Ta12Cu3Ni (I4/mmm)

Ta12Cu3Ni was built from Ti3Cu (P4/mmm) by replacing 25% of the Cu by Ni in an ordered pattern, then replacing Ti by Ta.

How was it computed?
We optimised the atoms and lattice with plane-wave r2SCAN in our DFT code, keeping the symmetry. For comparison we relaxed it with the hybrid HSE06 (our DFT code), PBEsol (our DFT code) and the machine-learned potential MACE-MPA-0.

Computing times, on virtual CPUs of a shared AMD EPYC server
Method | k-points | One run
r2SCAN (our DFT code) | 6×6×6 | 2 min on 1 CPU
r2SCAN (GPAW) | 6×6×6 | not given
PBEsol (our DFT code) | 6×6×6 | 88 s on 1 CPU
TASK (VASP) | 6×6×6 | not given
r2SCAN+rVV10 (our DFT code) | 6×6×6 | 2.6 min on 4 CPUs
HSE06 (our DFT code) | 6×6×6 | 64 s on 16 CPUs
HSE12s (our DFT code) | 6×6×6 | 2 min on 16 CPUs
MACE-MPA-0 | n/a | under 1 s on 1 CPU
One run is the wall time to compute the 16-atom cell from scratch, at fixed geometry with those k-points, plus any analysis of its bands, orbitals and charges, which differs between methods.

A machine-learned potential finds that this structure, once disturbed, distorts and gains at least 47 meV per atom. The properties listed below are for a state with no moment on Ni. HSE06 tends to make a metal's bands too wide and its moments too large, so a GGA is often nearer to measurement. The density of states is a broadened average over interpolated bands, and can be 20% or more from the value at the Fermi level itself.

Where are the atoms?
The crystal is tetragonal, I4/mmm (No. 139), with a = 5.537 Å, c = 17.154 Å. Its sites are Ta 4e (0, 0, 0.2503), 4d (0, 1/2, 1/4), 16m (0.249, 0.249, 0.1118); Ni 2a (0, 0, 0); Cu 4c (0, 1/2, 0), 2b (0, 0, 1/2).

What is known of its stability?
At 0 K, PBEsol finds it unstable against strain. In r2SCAN it is unstable against its elements.

What does the calculation predict?
Method | Formation energy (eV/atom) | Volume per atom (Å³) | Density of states within 0.4 eV of E_F (states/eV per atom) | Highest phonon at Γ (cm⁻¹)
r2SCAN | 0.071 | 16.44 | 0.83 | n/a
HSE06 | 0.092 | 16.52 | 0.69 | n/a
PBEsol | 0.066 | 16.13 | 0.85 | 221
MACE-MPA-0 | 0.062 | 16.61 | n/a | 187

It has no band gap in r2SCAN, and the states at the Fermi level are mainly Ta d. It has none in HSE06 or HSE12s either. The force field EAM has no result, as it relaxes the crystal to another structure.